Relaxed structures: CrB4

In CrB4, every B atom was replaced by C or P. Each began in the structure of CrB4, and the atoms and the lattice relaxed within its symmetry.

CrB4 (Pnnm), relaxed in PBEsol (our DFT code):
{"group": "Pnnm", "cell": {"a": 4.683, "b": 5.448, "c": 2.826}, "sites": [["B", "4g", 0.1634, 0.3682, 0], ["B", "4g", 0.2254, 0.6801, 0], ["Cr", "2a", 0, 0, 0]]}

CrB4 (Pnnm), relaxed in SCAN+rVV10 (VASP):
{"group": "Pnnm", "cell": {"a": 4.7, "b": 5.44, "c": 2.838}, "sites": [["B", "4g", 0.1634, 0.3691, 0], ["B", "4g", 0.2257, 0.6804, 0], ["Cr", "2a", 0, 0, 0]]}

CrB4 (Pnnm), relaxed in HISS (our DFT code):
{"group": "Pnnm", "cell": {"a": 4.641, "b": 5.418, "c": 2.811}, "sites": [["B", "4g", 0.1586, 0.3764, 0], ["B", "4g", 0.2312, 0.6844, 0], ["Cr", "2a", 0, 0, 0]]}

CrP4 (Immm), spin-polarized, unstable to distortion according to a learned potential, relaxed in r2SCAN (our DFT code) (doubtful):
{"group": "Immm", "cell": {"a": 3.543, "b": 5.162, "c": 10.689}, "sites": [["Cr", "2a", 0, 0, 0], ["P", "8l", 0, 0.2475, 0.3993]]}

CrP4 (Immm), spin-polarized, unstable to distortion according to a learned potential, relaxed in SCAN+rVV10 (VASP) (doubtful):
{"group": "Immm", "cell": {"a": 3.512, "b": 5.13, "c": 10.414}, "sites": [["Cr", "2a", 0, 0, 0], ["P", "8l", 0, 0.2439, 0.3968]]}

CrP4 (Immm), spin-polarized, unstable to distortion according to a learned potential, relaxed in HSE06 (our DFT code) (doubtful):
{"group": "Immm", "cell": {"a": 3.712, "b": 5.206, "c": 11.012}, "sites": [["Cr", "2a", 0, 0, 0], ["P", "8l", 0, 0.2679, 0.4011]]}

CrC4 (Pnnm), held on the lattice of CrB4, relaxed in PBEsol (our DFT code):
{"group": "Pnnm", "cell": {"a": 4.683, "b": 5.448, "c": 2.826}, "sites": [["C", "4g", 0.042, 0.6732, 0], ["C", "4g", 0.2211, 0.4645, 0], ["Cr", "2a", 0, 0, 0]]}

CrC4 (Pnnm), held on the lattice of CrB4, relaxed in r2SCAN (our DFT code):
{"group": "Pnnm", "cell": {"a": 4.706, "b": 5.445, "c": 2.845}, "sites": [["C", "4g", 0.0299, 0.6721, 0], ["C", "4g", 0.223, 0.4755, 0], ["Cr", "2a", 0, 0, 0]]}

CrC4 (Pnnm), held on the lattice of CrB4, relaxed in SCAN+rVV10 (VASP):
{"group": "Pnnm", "cell": {"a": 4.7, "b": 5.439, "c": 2.838}, "sites": [["C", "4g", 0.0344, 0.6724, 0], ["C", "4g", 0.222, 0.4721, 0], ["Cr", "2a", 0, 0, 0]]}

CrC4 (Pnnm), held on the lattice of CrB4, relaxed in HSE06 (our DFT code):
{"group": "Pnnm", "cell": {"a": 4.665, "b": 5.438, "c": 2.822}, "sites": [["C", "4g", 0.045, 0.6743, 0], ["C", "4g", 0.2198, 0.4651, 0], ["Cr", "2a", 0, 0, 0]]}
